Relaxed structures: Rb6AlSb3

In Rb6AlSb3, one Al atom in 4 was replaced by Si or Ga. All runs used one cell of 40 atoms, in which the atoms and the lattice relaxed.

Rb6AlSb3 (P21/m), relaxed in r2SCAN:
{"group": "P2_1/m", "cell": {"a": 10.707, "b": 6.268, "c": 12.43, "beta": 100.75}, "sites": [["Al", "2e", 0.1781, 0.75, 0.28], ["Rb", "2e", 0.0411, 0.25, 0.0764], ["Rb", "2e", 0.0548, 0.25, 0.4551], ["Rb", "2e", 0.2466, 0.75, 0.7805], ["Rb", "2e", 0.3653, 0.25, 0.9787], ["Rb", "2e", 0.3797, 0.25, 0.3268], ["Rb", "2e", 0.4084, 0.25, 0.632], ["Sb", "2e", 0.0698, 0.25, 0.772], ["Sb", "2e", 0.2877, 0.75, 0.4874], ["Sb", "2e", 0.3209, 0.75, 0.1245]]}

Rb6AlSb3 (P21/m), relaxed in PBEsol:
{"group": "P2_1/m", "cell": {"a": 10.6, "b": 6.195, "c": 12.262, "beta": 100.88}, "sites": [["Al", "2e", 0.1777, 0.75, 0.28], ["Rb", "2e", 0.0413, 0.25, 0.0771], ["Rb", "2e", 0.0562, 0.25, 0.4556], ["Rb", "2e", 0.2466, 0.75, 0.7809], ["Rb", "2e", 0.3664, 0.25, 0.9792], ["Rb", "2e", 0.3782, 0.25, 0.3254], ["Rb", "2e", 0.4105, 0.25, 0.6332], ["Sb", "2e", 0.0721, 0.25, 0.7726], ["Sb", "2e", 0.2884, 0.75, 0.49], ["Sb", "2e", 0.3202, 0.75, 0.1224]]}

Rb6AlSb3 (P21/m), relaxed in HISS:
{"group": "P2_1/m", "cell": {"a": 10.748, "b": 6.287, "c": 12.405, "beta": 100.74}, "sites": [["Al", "2e", 0.1796, 0.75, 0.2792], ["Rb", "2e", 0.0398, 0.25, 0.0757], ["Rb", "2e", 0.0582, 0.25, 0.46], ["Rb", "2e", 0.2403, 0.75, 0.7768], ["Rb", "2e", 0.3638, 0.25, 0.9777], ["Rb", "2e", 0.3801, 0.25, 0.3253], ["Rb", "2e", 0.4114, 0.25, 0.6308], ["Sb", "2e", 0.0659, 0.25, 0.7733], ["Sb", "2e", 0.2867, 0.75, 0.4866], ["Sb", "2e", 0.3225, 0.75, 0.1258]]}

Si substituting for Al in Rb6AlSb3 (P21/m), 1 in 4, spin-polarized, relaxed in r2SCAN:
40
Lattice="-10.734 6.2451 -0.0027 10.734 6.2451 0.0027 2.3186 -6.2451 -12.2076" pbc="T T T"
Rb 9.069 1.538 -11.93
Rb -1.665 1.584 -11.933
Rb 2.562 4.684 -11.317
Rb 2.635 -1.561 -11.212
Sb 5.47 1.541 -10.69
Sb -5.264 1.581 -10.692
Rb -0.813 -1.561 -9.51
Rb -0.831 4.684 -9.504
Sb 1.045 1.568 -9.422
Sb 11.779 1.555 -9.419
Al -7.154 1.564 -8.79
Al 3.581 1.559 -8.787
Rb 5.636 4.684 -8.254
Rb 5.654 -1.561 -8.205
Rb -2.927 1.535 -7.718
Rb 7.807 1.587 -7.716
Rb 1.898 4.684 -6.686
Rb 1.836 -1.561 -6.648
Sb -6.455 1.555 -6.255
Sb 4.279 1.568 -6.253
Sb 8.795 4.684 -5.954
Sb -1.936 4.684 -5.89
Rb 0.452 1.595 -5.505
Rb 0.452 7.773 -5.505
Rb -5.574 4.684 -4.486
Rb 5.332 4.684 -4.514
Rb -3.278 1.621 -3.978
Rb -3.278 7.746 -3.978
Si -1.285 4.684 -3.413
Al 9.477 4.684 -3.417
Sb -9.452 4.684 -2.791
Sb 1.19 4.684 -2.796
Rb 3.161 1.56 -2.671
Rb 3.161 7.808 -2.671
Sb -3.129 4.684 -1.58
Sb 7.584 4.684 -1.52
Rb -0.323 1.609 -0.988
Rb -0.323 7.759 -0.988
Rb -6.761 4.684 -0.269
Rb 3.959 4.684 -0.297

Si substituting for Al in Rb6AlSb3 (P21/m), 1 in 4, spin-polarized, relaxed in PBEsol:
40
Lattice="-10.6317 6.1736 0.0083 10.6317 6.1736 -0.0083 2.3089 -6.1736 -12.0391" pbc="T T T"
Rb 8.982 1.525 -11.786
Rb -1.65 1.562 -11.777
Rb 2.613 -1.543 -11.055
Rb 2.552 4.63 -11.149
Sb 5.422 1.523 -10.573
Sb -5.21 1.564 -10.565
Rb -0.799 -1.543 -9.38
Rb -0.813 4.63 -9.382
Sb 1.018 1.549 -9.297
Sb 11.65 1.538 -9.305
Al -7.082 1.546 -8.66
Al 3.549 1.541 -8.668
Rb 5.58 4.63 -8.161
Rb 5.59 -1.543 -8.11
Rb -2.904 1.521 -7.624
Rb 7.728 1.566 -7.632
Rb 1.838 -1.543 -6.554
Rb 1.903 4.63 -6.594
Sb -6.383 1.535 -6.132
Sb 4.249 1.551 -6.14
Sb 8.716 4.63 -5.91
Sb -1.91 4.63 -5.825
Rb 0.444 1.571 -5.431
Rb 0.444 7.689 -5.431
Rb -5.506 4.63 -4.395
Rb 5.305 4.63 -4.44
Rb -3.242 1.592 -3.909
Rb -3.242 7.668 -3.909
Si -1.262 4.63 -3.362
Al 9.399 4.63 -3.376
Sb 1.198 4.63 -2.758
Sb -9.33 4.63 -2.736
Rb 3.131 1.548 -2.628
Rb 3.131 7.712 -2.628
Sb -3.079 4.63 -1.537
Sb 7.524 4.63 -1.478
Rb -0.314 1.58 -0.975
Rb -0.314 7.68 -0.975
Rb -6.685 4.63 -0.252
Rb 3.937 4.63 -0.284

Si substituting for Al in Rb6AlSb3 (P21/m), 1 in 4, spin-polarized, relaxed in HISS:
40
Lattice="-10.7993 6.2677 -0.0076 10.7993 6.2677 0.0076 2.327 -6.2677 -12.1891" pbc="T T T"
Rb 9.13 1.537 -11.893
Rb -1.669 1.597 -11.901
Rb 2.555 4.701 -11.311
Rb 2.645 -1.567 -11.198
Sb 5.506 1.542 -10.659
Sb -5.293 1.591 -10.666
Rb -0.759 -1.567 -9.449
Sb 1.096 1.572 -9.42
Sb 11.895 1.561 -9.412
Rb -0.77 4.701 -9.427
Al -7.182 1.568 -8.789
Al 3.617 1.565 -8.781
Rb 5.668 4.701 -8.268
Rb 5.689 -1.567 -8.21
Rb -2.991 1.537 -7.693
Rb 7.808 1.597 -7.686
Rb 1.874 -1.567 -6.59
Rb 1.944 4.701 -6.606
Sb -6.502 1.559 -6.26
Sb 4.298 1.575 -6.252
Sb -1.942 4.701 -5.856
Sb 8.86 4.701 -5.936
Rb 0.427 1.59 -5.56
Rb 0.427 7.811 -5.56
Rb -5.58 4.701 -4.494
Rb 5.417 4.701 -4.525
Rb -3.309 1.622 -3.956
Rb -3.309 7.779 -3.956
Si -1.317 4.701 -3.399
Al 9.519 4.701 -3.403
Sb -9.555 4.701 -2.784
Sb 1.128 4.701 -2.782
Rb 3.112 1.567 -2.711
Rb 3.112 7.835 -2.711
Sb -3.144 4.701 -1.603
Sb 7.63 4.701 -1.53
Rb -0.323 1.608 -0.975
Rb -0.323 7.793 -0.975
Rb -6.825 4.701 -0.287
Rb 3.974 4.701 -0.308

Ga substituting for Al in Rb6AlSb3 (P21/m), 1 in 4, relaxed in r2SCAN:
40
Lattice="-10.7095 6.2596 0.0026 10.7095 6.2596 -0.0026 2.3191 -6.2596 -12.216" pbc="T T T"
Rb 9.063 1.56 -11.952
Rb -1.646 1.57 -11.95
Rb 2.586 -1.565 -11.266
Rb 2.576 4.695 -11.284
Sb -5.242 1.568 -10.692
Sb 5.467 1.562 -10.694
Rb -0.831 -1.565 -9.531
Rb -0.83 4.695 -9.53
Sb 1.045 1.565 -9.43
Sb 11.754 1.565 -9.433
Al -7.132 1.565 -8.792
Al 3.578 1.565 -8.795
Rb 5.628 -1.565 -8.224
Rb 5.63 4.695 -8.23
Rb -2.91 1.56 -7.718
Rb 7.799 1.569 -7.72
Rb 1.849 -1.565 -6.661
Rb 1.862 4.695 -6.666
Sb -6.438 1.563 -6.259
Sb 4.271 1.566 -6.262
Sb -1.945 4.695 -5.957
Sb 8.764 4.695 -5.957
Rb 0.469 1.574 -5.554
Rb 0.469 7.815 -5.554
Rb -5.485 4.695 -4.498
Rb 5.252 4.695 -4.503
Rb -3.289 1.591 -3.984
Rb -3.289 7.798 -3.984
Ga -1.269 4.695 -3.421
Al 9.449 4.695 -3.423
Sb -9.438 4.695 -2.782
Sb 1.257 4.695 -2.785
Rb 3.153 1.564 -2.686
Rb 3.153 7.826 -2.686
Sb -3.159 4.695 -1.521
Sb 7.559 4.695 -1.524
Rb -0.272 1.578 -0.941
Rb -0.272 7.811 -0.941
Rb -6.756 4.695 -0.26
Rb 3.953 4.695 -0.267

Ga substituting for Al in Rb6AlSb3 (P21/m), 1 in 4, relaxed in PBEsol:
40
Lattice="-10.6049 6.188 0.012 10.6049 6.188 -0.012 2.3073 -6.188 -12.0451" pbc="T T T"
Rb 8.974 1.542 -11.797
Rb -1.631 1.552 -11.785
Rb 2.571 -1.547 -11.1
Rb 2.563 4.641 -11.118
Sb -5.186 1.549 -10.563
Sb 5.419 1.545 -10.575
Rb -0.812 -1.547 -9.402
Rb -0.81 4.641 -9.398
Sb 1.02 1.547 -9.306
Sb 11.625 1.547 -9.318
Al -7.058 1.547 -8.662
Al 3.547 1.547 -8.674
Rb 5.568 -1.547 -8.13
Rb 5.569 4.641 -8.138
Rb -2.896 1.543 -7.62
Rb 7.709 1.55 -7.632
Rb 1.853 -1.547 -6.561
Rb 1.865 4.641 -6.563
Sb -6.368 1.545 -6.134
Sb 4.237 1.549 -6.146
Sb -1.92 4.641 -5.899
Sb 8.683 4.641 -5.912
Rb 0.454 1.554 -5.485
Rb 0.454 7.728 -5.485
Rb -5.403 4.641 -4.416
Rb 5.228 4.641 -4.431
Rb -3.244 1.57 -3.908
Rb -3.244 7.712 -3.908
Ga -1.251 4.641 -3.369
Al 9.362 4.641 -3.382
Sb -9.321 4.641 -2.726
Sb 1.267 4.641 -2.737
Rb 3.119 1.547 -2.647
Rb 3.119 7.735 -2.647
Sb -3.121 4.641 -1.471
Sb 7.489 4.641 -1.482
Rb -0.267 1.558 -0.933
Rb -0.267 7.724 -0.933
Rb 3.925 4.641 -0.263
Rb -6.678 4.641 -0.248

Ga substituting for Al in Rb6AlSb3 (P21/m), 1 in 4, relaxed in HISS:
40
Lattice="-10.76 6.2796 -0.0078 10.76 6.2796 0.0078 2.3183 -6.2796 -12.1863" pbc="T T T"
Rb -1.651 1.575 -11.911
Rb 9.109 1.564 -11.904
Rb 2.57 4.71 -11.255
Rb 2.581 -1.57 -11.243
Sb -5.26 1.572 -10.657
Sb 5.5 1.567 -10.649
Rb -0.783 -1.57 -9.466
Rb -0.781 4.71 -9.463
Sb 1.09 1.57 -9.424
Sb 11.849 1.57 -9.416
Al -7.153 1.569 -8.79
Al 3.607 1.57 -8.782
Rb 5.657 -1.57 -8.218
Rb 5.66 4.71 -8.224
Rb -2.967 1.565 -7.687
Rb 7.793 1.574 -7.679
Rb 1.878 -1.57 -6.593
Rb 1.89 4.71 -6.594
Sb -6.482 1.568 -6.262
Sb 4.278 1.572 -6.255
Sb -1.954 4.71 -5.933
Sb 8.808 4.71 -5.926
Rb 0.44 1.577 -5.601
Rb 0.44 7.842 -5.601
Rb -5.479 4.71 -4.509
Rb 5.306 4.71 -4.504
Rb -3.322 1.591 -3.961
Rb -3.322 7.828 -3.961
Ga -1.299 4.71 -3.402
Al 9.47 4.71 -3.396
Sb -9.533 4.71 -2.769
Sb 1.214 4.71 -2.763
Rb 3.102 1.568 -2.724
Rb 3.102 7.852 -2.724
Sb -3.193 4.71 -1.536
Sb 7.578 4.71 -1.529
Rb -0.264 1.58 -0.93
Rb -0.264 7.84 -0.93
Rb -6.804 4.71 -0.28
Rb 3.959 4.71 -0.275
